Monoclinic Cu2HgSiSeTe3 from first principles

The starting structure is a calculated one from the Open Quantum Materials Database.

VASP relaxed the cell in r2SCAN, with PBE PAW potentials (Si, Cu, Se, Te, Hg), a 500 eV cutoff, Gaussian smearing of 0.1 eV. That geometry also served for the hybrid HSE06 (VASP). A copy was also relaxed with PBEsol (VASP) and the machine-learned potential MACE-MPA-0.

Computing times, on virtual CPUs of a shared Intel Xeon server
Method | k-points | One run
r2SCAN (VASP) | 7×7×6 | not given
r2SCAN (GPAW) | 7×7×6 | 7.2 min on 8 CPUs
PBEsol (VASP) | 7×7×6 | not given
TM (VASP) | 7×7×6 | not given
HSE06 (VASP) | 4×4×3 | not given
HSE03 (VASP) | 4×4×3 | not given
MACE-MPA-0 | n/a | under 1 s on 1 CPU
One run is the wall time to compute the 8-atom cell from scratch, at fixed geometry with those k-points, plus any analysis of its bands, orbitals and charges, which differs between methods.

Spin-orbit coupling is left out of the properties listed below, though the crystal holds Hg and Te. The density of states is a broadened average over interpolated bands, and can be 20% or more from the value at the Fermi level itself.

data_Cu2HgSiSeTe3
_symmetry_space_group_name_H-M 'Cm'
_symmetry_Int_Tables_number 8
_cell_length_a 8.56
_cell_length_b 8.586
_cell_length_c 7.163
_cell_angle_alpha 90
_cell_angle_beta 126.01
_cell_angle_gamma 90
loop_
_atom_site_label
_atom_site_fract_x
_atom_site_fract_y
_atom_site_fract_z
Si1 0.997 0 0.5237
Cu1 0.0031 0.2368 0.9993
Se1 0.9054 0 0.7708
Te1 0.3659 0 0.7889
Te2 0.3702 0.2732 0.2407
Hg1 0.5014 0 0.5084

At 0 K, MACE-MPA-0 finds no imaginary vibration in a supercell of 64 atoms.

Property | Method and value
Band gap (eV) | r2SCAN gives 0.15, HSE06 gives 0.71, PBEsol gives 0.00
Formation energy (eV/atom) | r2SCAN gives −0.195, PBEsol gives −0.127, MACE-MPA-0 gives −0.178
Volume per atom (Å³) | r2SCAN gives 26.61, PBEsol gives 26.01, MACE-MPA-0 gives 27.66
Bulk modulus (GPa) | MACE-MPA-0 gives 47
Density of states at E_F (states/eV per atom) | PBEsol gives 0.03